Relaxed structures: Na2AcYS4

In Na2AcYS4, one S atom in 16 (next to 2 Ac, 3 Na and 1 Y) was replaced by P, Cl or As. All runs used one cell of 32 atoms, in which the atoms and the lattice relaxed.

As substituting for S (next to 2 Ac, 3 Na and 1 Y) in Na2AcYS4 (P2/m), 1 in 16, spin-polarized, relaxed in r2SCAN:
32
Lattice="0 -8.3204 0 4.6778 -4.1602 6.8785 -9.554 0 6.8227" pbc="T T T"
Ac -4.767 -4.155 3.413
Na -1.214 -2.08 3.426
Ac -4.767 -0.005 3.413
Ac 2.344 -8.329 3.46
Na -1.24 -6.24 3.498
Ac 2.344 -4.152 3.46
S -3.688 -6.24 5.213
S -3.717 -2.08 5.236
S 3.387 -10.4 5.254
S -7.056 -8.326 5.287
S 0.046 -8.339 5.33
S 3.381 -6.24 5.257
S -7.056 -4.155 5.287
S 0.046 -4.141 5.33
Y -5.929 -6.24 6.824
Y -5.979 -2.08 6.842
Y 1.124 -10.4 6.885
Na -2.427 -8.335 6.859
Y 1.098 -6.24 6.869
Na -2.427 -4.145 6.859
S -4.906 -8.328 8.402
S 2.192 -8.301 8.417
As -8.407 -6.24 8.391
S -4.906 -4.152 8.402
S 2.192 -4.18 8.417
S -8.26 -2.08 8.441
S -1.141 -10.4 8.489
S -1.158 -6.24 8.478
Na -3.638 -10.4 10.287
Na -3.642 -6.24 10.255
Na -4.923 -8.237 13.62
Na -4.923 -4.243 13.62
